Relaxed structures: Ti2N

Films of Ti2N with (100) faces were cut to different thicknesses. Each has the bulk's composition, and bare surfaces. The in-plane lattice was held at the bulk's, and all atoms relaxed.

The (100) surface of Ti2N (P42/mnm), 4.9 Å film, relaxed in PBEsol (VASP):
6
Lattice="4.9042 0 0 0 3.0045 0 0 0 17.4422" pbc="T T F"
Ti 3.622 0 6.865
N 2.486 1.502 7.422
Ti 1.248 0 8.164
Ti 3.7 1.502 9.278
N 0.034 0 10.02
Ti 1.17 1.502 10.577

The (100) surface of Ti2N (P42/mnm), 7.4 Å film, relaxed in PBEsol (VASP):
9
Lattice="4.9042 0 0 0 3.0045 0 0 0 19.894" pbc="T T F"
Ti 3.549 0 6.805
N 2.422 1.502 7.381
Ti 1.234 0 8.205
Ti 3.715 1.502 9.164
N 0 0 9.947
Ti 1.189 1.502 10.73
Ti 3.67 0 11.689
N 2.482 1.502 12.513
Ti 1.355 0 13.089

The (100) surface of Ti2N (P42/mnm), 9.8 Å film, relaxed in PBEsol (VASP):
12
Lattice="4.9042 0 0 0 3.0045 0 0 0 22.3457" pbc="T T F"
Ti 3.586 0 6.778
N 2.459 1.502 7.357
Ti 1.301 0 8.232
Ti 3.755 1.502 9.114
N 0.015 0 9.92
Ti 1.143 1.502 10.772
Ti 3.595 0 11.573
N 2.467 1.502 12.426
Ti 1.303 0 13.231
Ti 3.753 1.502 14.114
N 0.007 0 14.989
Ti 1.134 1.502 15.568

The (100) surface of Ti2N (P42/mnm), 12.3 Å film, relaxed in PBEsol (VASP):
15
Lattice="4.9042 0 0 0 3.0045 0 0 0 24.7975" pbc="T T F"
Ti 3.556 0 6.765
N 2.431 1.502 7.348
Ti 1.31 0 8.27
Ti 3.747 1.502 9.081
N 4.896 0 9.914
Ti 1.083 1.502 10.808
Ti 3.544 0 11.512
N 2.452 1.502 12.399
Ti 1.36 0 13.285
Ti 3.821 1.502 13.99
N 0.009 0 14.883
Ti 1.157 1.502 15.716
Ti 3.595 0 16.528
N 2.473 1.502 17.449
Ti 1.348 0 18.033
